Relaxed structures: NbSn2S5Se

In NbSn2S5Se, one Sn atom in 8 (next to 6 S) was replaced by Ga or In. All runs used one cell of 36 atoms, in which the atoms and the lattice relaxed.

NbSn2S5Se (P1), relaxed in r2SCAN+D3(BJ) (our DFT code):
36
Lattice="-0.0662 -7.1829 5.9144 0.0655 -7.1879 -5.9207 9.7537 1.7968 -0.1125" pbc="T T T"
Sn 0.108 -7.187 -5.861
S 5.6 -5.389 -4.697
Se 8.541 -7.187 -4.498
S 2.25 -7.187 -4.384
S 7.6 -8.981 -1.583
S 7.601 -5.388 -1.582
S 7.601 -1.795 -1.58
S 4.371 -10.777 -1.467
S 4.371 -7.184 -1.465
S 4.371 -3.592 -1.464
S 1.104 -8.982 -1.414
S 1.105 -5.389 -1.412
S 1.105 -1.796 -1.411
Nb 6.457 -10.785 -0.335
Nb 6.457 -7.192 -0.333
Nb 6.457 -3.599 -0.332
Nb 6.457 -0.006 -0.33
Sn 3.243 -12.573 0.079
Sn 0.042 -10.777 0.055
Sn 3.243 -8.98 0.081
Sn 0.042 -7.185 0.057
Sn 3.244 -5.388 0.082
Sn 0.042 -3.592 0.058
Sn 3.244 -1.795 0.084
S 5.534 -8.979 1.219
S 5.534 -5.387 1.221
S 5.534 -1.794 1.223
Se 8.475 -10.777 1.418
Se 8.475 -7.184 1.419
Se 8.475 -3.592 1.421
S 2.184 -10.777 1.532
S 2.184 -7.185 1.534
S 2.184 -3.592 1.536
S 7.535 -5.385 4.336
S 4.305 -7.182 4.452
S 1.039 -5.387 4.505

NbSn2S5Se (P1), relaxed in rVV10 (our DFT code):
36
Lattice="-0.0796 -7.3296 5.8634 0.0784 -7.3328 -5.8675 9.9815 1.8336 -0.131" pbc="T T T"
Sn 0.134 -7.333 -5.774
S 5.792 -5.498 -4.674
Se 8.709 -7.332 -4.444
S 2.305 -7.332 -4.262
S 7.75 -9.163 -1.631
S 7.751 -5.497 -1.63
S 7.751 -1.831 -1.629
S 4.504 -10.996 -1.511
S 4.504 -7.331 -1.51
S 4.505 -3.665 -1.509
S 1.123 -9.165 -1.42
S 1.123 -5.499 -1.419
S 1.124 -1.833 -1.418
Nb 6.594 -10.999 -0.417
Nb 6.594 -7.334 -0.416
Nb 6.595 -3.668 -0.415
Nb 6.595 -0.003 -0.414
Sn 3.324 -12.829 0.124
Sn 0.054 -10.997 0.09
Sn 3.325 -9.163 0.125
Sn 0.055 -7.331 0.091
Sn 3.325 -5.498 0.126
Sn 0.055 -3.666 0.092
Sn 3.325 -1.832 0.127
S 5.712 -9.162 1.19
S 5.713 -5.496 1.191
S 5.713 -1.831 1.192
Se 8.629 -10.996 1.42
Se 8.63 -7.33 1.421
Se 8.63 -3.665 1.422
S 2.225 -10.996 1.602
S 2.226 -7.331 1.603
S 2.226 -3.665 1.604
S 7.672 -5.495 4.235
S 4.425 -7.329 4.355
S 1.044 -5.497 4.446

NbSn2S5Se (P1), relaxed in HSE06+D3(BJ) (our DFT code):
36
Lattice="-0.0575 -7.0815 5.6846 0.0591 -7.081 -5.684 9.6597 1.7693 -0.0976" pbc="T T T"
Sn 0.104 -7.081 -5.635
S 5.53 -5.314 -4.435
Se 8.465 -7.082 -4.257
S 2.213 -7.081 -4.172
S 7.521 -8.854 -1.552
S 7.521 -5.314 -1.552
S 7.52 -1.773 -1.552
S 4.338 -10.623 -1.448
S 1.092 -8.852 -1.412
S 4.338 -7.082 -1.448
S 1.092 -5.311 -1.412
S 4.337 -3.542 -1.448
S 1.091 -1.77 -1.412
Nb 6.398 -10.617 -0.284
Nb 6.397 -7.077 -0.284
Nb 6.397 -3.536 -0.284
Nb 6.397 0.005 -0.284
Sn 0.046 -10.622 0.049
Sn 0.046 -7.082 0.049
Sn 0.045 -3.541 0.049
Sn 3.22 -12.392 0.07
Sn 3.22 -8.851 0.07
Sn 3.22 -5.311 0.07
Sn 3.219 -1.77 0.07
S 5.472 -8.855 1.249
S 5.472 -5.315 1.249
S 5.471 -1.774 1.249
Se 8.407 -10.623 1.428
Se 8.406 -7.083 1.428
Se 8.406 -3.542 1.428
S 2.155 -10.622 1.512
S 2.155 -7.081 1.512
S 2.155 -3.541 1.512
S 7.462 -5.314 4.133
S 4.279 -7.083 4.236
S 1.033 -5.311 4.272

Ga substituting for Sn (next to 6 S) in NbSn2S5Se (P1), 1 in 8, relaxed in r2SCAN+D3(BJ) (our DFT code):
36
Lattice="-0.0287 -7.1718 5.9011 0.0289 -7.1704 -5.8991 9.736 1.7925 -0.0482" pbc="T T T"
S 2.274 -7.04 -4.516
Se 8.593 -7.179 -4.415
S 5.571 -5.36 -4.402
S 1.106 -8.981 -1.483
S 7.515 -8.985 -1.504
S 1.102 -5.362 -1.482
S 1.116 -1.824 -1.47
S 7.549 -1.808 -1.54
S 4.439 -7.177 -1.428
S 7.511 -5.461 -1.441
S 4.423 -3.581 -1.399
S 4.383 -10.861 -1.341
Nb 6.505 -10.667 -0.273
Nb 6.567 -3.483 -0.332
Ga 3.039 -12.585 -0.203
Sn 0.093 -10.799 0.001
Sn 3.23 -8.997 0.03
Sn 0.044 -7.173 -0.035
Sn 3.227 -5.401 0.005
Sn 0.058 -3.595 0.032
Sn 3.242 -1.747 0.044
Sn 0.077 0 -0.009
Nb 6.368 -7.084 0.103
Nb 6.29 0.211 0.138
S 5.47 -9.028 1.345
S 5.493 -1.838 1.311
S 2.258 -10.901 1.374
S 5.448 -5.397 1.412
Se 8.513 -10.752 1.472
S 2.171 -7.179 1.471
Se 8.556 -7.19 1.469
S 2.19 -3.594 1.486
Se 8.473 -3.595 1.471
S 1.047 -5.384 4.355
S 4.357 -7.071 4.508
S 7.485 -5.439 4.509

Ga substituting for Sn (next to 6 S) in NbSn2S5Se (P1), 1 in 8, relaxed in rVV10 (our DFT code):
36
Lattice="-0.0397 -7.3172 5.8507 0.0377 -7.3098 -5.8414 9.9711 1.8297 -0.0639" pbc="T T T"
S 2.336 -7.158 -4.436
Se 8.777 -7.309 -4.342
S 5.717 -5.483 -4.312
S 7.7 -1.864 -1.596
S 1.135 -9.173 -1.524
S 7.655 -9.177 -1.545
S 4.591 -7.312 -1.461
S 1.123 -5.45 -1.528
S 1.147 -1.88 -1.497
S 4.521 -11.081 -1.363
S 7.634 -5.569 -1.444
S 4.56 -3.653 -1.422
Nb 6.732 -3.52 -0.364
Nb 6.674 -10.852 -0.305
Ga 3.101 -12.841 -0.238
Sn 0.04 -7.316 -0.062
Sn 0.115 -11.017 0.026
Sn 3.315 -9.175 0.029
Sn 3.296 -5.516 -0.029
Sn 0.086 -3.669 0.078
Sn 3.333 -1.78 0.068
Nb 6.427 0.239 0.143
Nb 6.489 -7.194 0.158
S 5.668 -1.868 1.315
S 2.333 -11.132 1.401
S 5.633 -9.21 1.357
Se 8.688 -10.972 1.484
S 2.22 -7.315 1.489
Se 8.735 -7.328 1.481
S 5.586 -5.519 1.467
S 2.266 -3.683 1.535
Se 8.647 -3.668 1.486
S 1.062 -5.488 4.253
S 4.47 -7.207 4.434
S 7.604 -5.552 4.431
Sn 0.044 -7.326 5.826

Ga substituting for Sn (next to 6 S) in NbSn2S5Se (P1), 1 in 8, relaxed in HSE06+D3(BJ) (our DFT code):
36
Lattice="-0.0342 -7.0665 5.6856 0.0354 -7.0607 -5.6782 9.63 1.7651 -0.0576" pbc="T T T"
S 2.266 -6.932 -4.299
Se 8.489 -7.065 -4.209
S 5.487 -5.29 -4.217
S 7.437 -8.854 -1.498
S 1.098 -8.846 -1.472
S 7.437 -5.381 -1.454
S 1.091 -5.277 -1.471
S 1.105 -1.795 -1.458
S 7.462 -1.779 -1.524
S 4.385 -7.074 -1.431
S 4.37 -3.523 -1.4
S 4.33 -10.693 -1.348
Nb 6.483 -3.434 -0.298
Ga 3.041 -12.39 -0.185
Nb 6.427 -10.507 -0.246
Sn 0.095 -10.635 0.016
Sn 3.199 -8.861 0.03
Sn 0.045 -7.064 -0.041
Sn 3.201 -5.318 0.002
Sn 0.053 -3.54 0.039
Sn 3.21 -1.726 0.042
Sn 0.081 0.002 -0.001
Nb 6.32 -6.979 0.062
Nb 6.221 0.202 0.086
S 5.404 -8.892 1.345
S 5.427 -1.816 1.319
S 2.235 -10.726 1.383
S 5.394 -5.317 1.394
Se 8.41 -10.593 1.471
S 2.147 -7.068 1.459
Se 8.454 -7.075 1.461
S 2.168 -3.538 1.478
Se 8.379 -3.547 1.466
S 1.034 -5.304 4.161
S 4.306 -6.992 4.262
S 7.41 -5.361 4.283

Ga substituting for Sn (next to 6 S) in NbSn2S5Se (P1), 1 in 8, relaxed in optB88-vdW (CP2K):
36
Lattice="-0.036 -7.3334 5.8447 0.0355 -7.3263 -5.8359 9.9695 1.8328 -0.0589" pbc="T T T"
S 2.347 -7.161 -4.43
Se 8.762 -7.322 -4.331
S 5.702 -5.487 -4.327
S 7.678 -1.857 -1.592
S 1.134 -9.199 -1.52
S 7.64 -9.195 -1.545
S 4.604 -7.332 -1.465
S 1.11 -5.458 -1.521
S 1.138 -1.885 -1.482
S 4.529 -11.111 -1.378
S 7.617 -5.581 -1.445
S 4.567 -3.659 -1.424
Nb 6.732 -3.528 -0.365
Ga 3.138 -12.87 -0.259
Nb 6.675 -10.874 -0.309
Sn 0.026 -7.336 -0.061
Sn 0.123 -11.048 0.045
Sn 3.322 -9.202 0.042
Sn 3.299 -5.532 -0.028
Sn 0.086 -0.006 -0.006
Sn 0.074 -3.677 0.1
Sn 3.341 -1.784 0.089
Nb 6.419 0.246 0.132
Nb 6.482 -7.211 0.153
S 5.684 -1.867 1.318
S 2.35 -11.171 1.403
S 5.648 -9.233 1.358
Se 8.684 -10.999 1.488
S 2.217 -7.334 1.494
Se 8.73 -7.349 1.481
S 5.599 -5.532 1.468
S 2.264 -3.695 1.549
Se 8.638 -3.681 1.49
S 1.069 -5.504 4.256
S 4.481 -7.228 4.414
S 7.595 -5.561 4.423

In substituting for Sn (next to 6 S) in NbSn2S5Se (P1), 1 in 8, relaxed in r2SCAN+D3(BJ) (our DFT code):
36
Lattice="-0.0381 -7.2212 5.908 0.0389 -7.2196 -5.9058 9.7607 1.8046 -0.0651" pbc="T T T"
Se 8.596 -7.237 -4.462
S 5.564 -5.416 -4.453
S 2.222 -7.222 -4.446
S 7.574 -1.838 -1.562
S 1.099 -9.055 -1.467
S 7.552 -9.012 -1.536
S 7.529 -5.496 -1.453
S 1.098 -5.403 -1.492
S 1.106 -1.835 -1.465
S 4.445 -10.817 -1.421
S 4.45 -7.202 -1.44
S 4.438 -3.626 -1.399
Nb 6.586 -3.51 -0.353
Nb 6.563 -10.696 -0.339
In 3.202 -12.664 -0.083
Sn 0.101 -10.866 0.047
Sn 3.238 -9.03 0.029
Sn 0.042 -7.222 -0.038
Sn 3.227 -5.439 -0.013
Sn 0.054 -3.628 0.022
Sn 3.24 -1.797 0.049
Sn 0.063 -0.004 -0.007
Nb 6.372 -7.106 0.095
Nb 6.3 0.176 0.091
S 5.504 -9.083 1.304
S 5.516 -1.866 1.29
S 5.463 -5.435 1.409
Se 8.498 -3.619 1.446
S 2.213 -10.838 1.473
Se 8.509 -10.832 1.46
S 2.179 -7.203 1.461
Se 8.568 -7.227 1.452
S 2.188 -3.648 1.478
S 4.43 -7.261 4.432
S 0.975 -5.41 4.395
S 7.478 -5.474 4.491

In substituting for Sn (next to 6 S) in NbSn2S5Se (P1), 1 in 8, relaxed in rVV10 (our DFT code):
36
Lattice="-0.049 -7.3636 5.8493 0.0488 -7.3596 -5.8443 9.9981 1.8405 -0.0804" pbc="T T T"
Se 8.785 -7.37 -4.389
S 2.291 -7.339 -4.358
S 5.707 -5.542 -4.361
S 7.698 -9.202 -1.584
S 7.726 -1.893 -1.62
S 1.126 -9.251 -1.501
S 4.603 -7.34 -1.477
S 7.659 -5.603 -1.463
S 1.119 -5.493 -1.544
S 1.138 -1.882 -1.49
S 4.582 -11.039 -1.445
S 4.578 -3.697 -1.428
Nb 6.734 -10.88 -0.374
Nb 6.754 -3.552 -0.388
In 3.266 -12.915 -0.127
Sn 0.038 -7.366 -0.063
Sn 3.294 -5.553 -0.053
Sn 3.325 -9.207 0.039
Sn 0.074 -0.011 -0.013
Sn 0.125 -11.082 0.081
Nb 6.498 -7.218 0.131
Sn 0.077 -3.7 0.055
Sn 3.335 -1.833 0.078
Nb 6.433 0.211 0.092
S 5.675 -9.261 1.31
S 5.698 -1.895 1.292
S 2.288 -11.069 1.507
Se 8.688 -11.054 1.471
Se 8.749 -7.365 1.463
S 2.226 -7.333 1.481
S 5.604 -5.558 1.456
S 2.259 -3.738 1.522
Se 8.675 -3.694 1.456
S 4.551 -7.394 4.344
S 0.982 -5.509 4.294
S 7.604 -5.58 4.407

In substituting for Sn (next to 6 S) in NbSn2S5Se (P1), 1 in 8, relaxed in HSE06+D3(BJ) (our DFT code):
36
Lattice="-0.0418 -7.1153 5.6877 0.0409 -7.1045 -5.6744 9.6633 1.7781 -0.0693" pbc="T T T"
S 5.522 -5.328 -4.251
S 2.208 -7.097 -4.223
Se 8.498 -7.117 -4.236
S 7.479 -8.872 -1.518
S 7.472 -5.412 -1.461
S 1.086 -5.319 -1.469
S 7.493 -1.801 -1.534
S 4.399 -10.644 -1.423
S 1.089 -8.914 -1.444
S 4.399 -7.098 -1.434
S 4.385 -3.562 -1.394
S 1.098 -1.805 -1.445
Nb 6.483 -10.526 -0.3
Nb 6.501 -3.466 -0.318
In 3.177 -12.469 -0.094
Sn 3.209 -8.893 0.038
Sn 0.045 -7.112 -0.025
Nb 6.332 -7 0.043
Sn 3.202 -5.353 -0.002
Sn 0.045 -3.572 0.032
Sn 0.064 -0.005 0.002
Nb 6.242 0.173 0.039
Sn 0.099 -10.695 0.068
Sn 3.207 -1.774 0.061
S 5.442 -8.944 1.31
S 5.454 -1.836 1.296
S 5.415 -5.348 1.386
Se 8.404 -3.569 1.444
S 2.196 -10.676 1.473
Se 8.415 -10.669 1.463
S 2.154 -7.093 1.462
Se 8.47 -7.111 1.456
S 2.159 -3.589 1.48
S 4.38 -7.173 4.194
S 0.954 -5.331 4.187
S 7.417 -5.396 4.262

In substituting for Sn (next to 6 S) in NbSn2S5Se (P1), 1 in 8, relaxed in optB88-vdW (CP2K):
36
Lattice="-0.0447 -7.3809 5.8452 0.0462 -7.3738 -5.8365 10.0038 1.8434 -0.0752" pbc="T T T"
Se 8.778 -7.386 -4.379
S 5.708 -5.546 -4.366
S 2.299 -7.343 -4.339
S 7.685 -9.217 -1.578
S 7.714 -1.885 -1.616
S 1.123 -9.28 -1.497
S 4.624 -7.362 -1.484
S 7.653 -5.613 -1.464
S 1.112 -5.504 -1.54
S 1.132 -1.883 -1.476
S 4.594 -11.077 -1.45
S 4.594 -3.702 -1.433
Nb 6.733 -10.901 -0.371
Nb 6.758 -3.553 -0.388
In 3.281 -12.943 -0.12
Sn 0.026 -7.387 -0.063
Sn 3.304 -5.568 -0.053
Sn 0.074 -0.013 0.008
Sn 0.126 -11.11 0.101
Sn 3.334 -9.236 0.053
Nb 6.497 -7.233 0.122
Sn 0.068 -3.709 0.07
Sn 3.346 -1.839 0.104
Nb 6.429 0.22 0.072
S 5.695 -9.282 1.314
S 5.722 -1.893 1.293
S 5.623 -5.566 1.45
S 2.298 -11.105 1.52
Se 8.69 -11.081 1.476
S 2.226 -7.351 1.483
Se 8.75 -7.384 1.464
S 2.259 -3.752 1.534
Se 8.676 -3.707 1.458
S 4.561 -7.409 4.335
S 0.988 -5.528 4.304
S 7.602 -5.589 4.404
